Relaxed structures: Sr4RhSbO8

A uniaxial stress strained Sr4RhSbO8 along [010]. Positive strain is tensile. Indices refer to the conventional cell of the ordered crystal (C2/m). The atoms and the rest of the lattice relaxed, so that the only stress is the imposed one.

Sr4RhSbO8 (C2/m), +0.75% uniaxial strain along [010], relaxed in PBEsol:
{"group": "C2/m", "cell": {"a": 13.068, "b": 4.032, "c": 7.899, "beta": 107.75}, "sites": [["O", "2b", 0, 0.5, 0], ["O", "2d", 0, 0.5, 0.5], ["O", "4i", 0.0269, 0, 0.267], ["O", "4i", 0.157, 0, 0.6129], ["O", "4i", 0.1656, 0, 0.0687], ["Rh", "2a", 0, 0, 0], ["Sb", "2c", 0, 0, 0.5], ["Sr", "4i", 0.1425, 0.5, 0.8405], ["Sr", "4i", 0.148, 0.5, 0.2907]]}

Sr4RhSbO8 (C2/m), +1.5% uniaxial strain along [010], relaxed in PBEsol:
{"group": "C2/m", "cell": {"a": 13.055, "b": 4.062, "c": 7.884, "beta": 107.74}, "sites": [["O", "2b", 0, 0.5, 0], ["O", "2d", 0, 0.5, 0.5], ["O", "4i", 0.0288, 0, 0.268], ["O", "4i", 0.1569, 0, 0.615], ["O", "4i", 0.1656, 0, 0.0676], ["Rh", "2a", 0, 0, 0], ["Sb", "2c", 0, 0, 0.5], ["Sr", "4i", 0.1427, 0.5, 0.8404], ["Sr", "4i", 0.1479, 0.5, 0.2904]]}

Sr4RhSbO8 (C2/m), +2.25% uniaxial strain along [010], relaxed in PBEsol:
{"group": "C2/m", "cell": {"a": 13.04, "b": 4.092, "c": 7.869, "beta": 107.74}, "sites": [["O", "2b", 0, 0.5, 0], ["O", "2d", 0, 0.5, 0.5], ["O", "4i", 0.0305, 0, 0.2689], ["O", "4i", 0.1568, 0, 0.6169], ["O", "4i", 0.1655, 0, 0.0665], ["Rh", "2a", 0, 0, 0], ["Sb", "2c", 0, 0, 0.5], ["Sr", "4i", 0.143, 0.5, 0.8402], ["Sr", "4i", 0.1478, 0.5, 0.2902]]}

Sr4RhSbO8 (C2/m), +2.25% uniaxial strain along [010], other dimensions held, relaxed in PBEsol:
{"group": "C2/m", "cell": {"a": 13.082, "b": 4.092, "c": 7.915, "beta": 107.75}, "sites": [["O", "2b", 0, 0.5, 0], ["O", "2d", 0, 0.5, 0.5], ["O", "4i", 0.0298, 0, 0.2686], ["O", "4i", 0.1565, 0, 0.6165], ["O", "4i", 0.1653, 0, 0.0666], ["Rh", "2a", 0, 0, 0], ["Sb", "2c", 0, 0, 0.5], ["Sr", "4i", 0.1428, 0.5, 0.8401], ["Sr", "4i", 0.1476, 0.5, 0.2891]]}
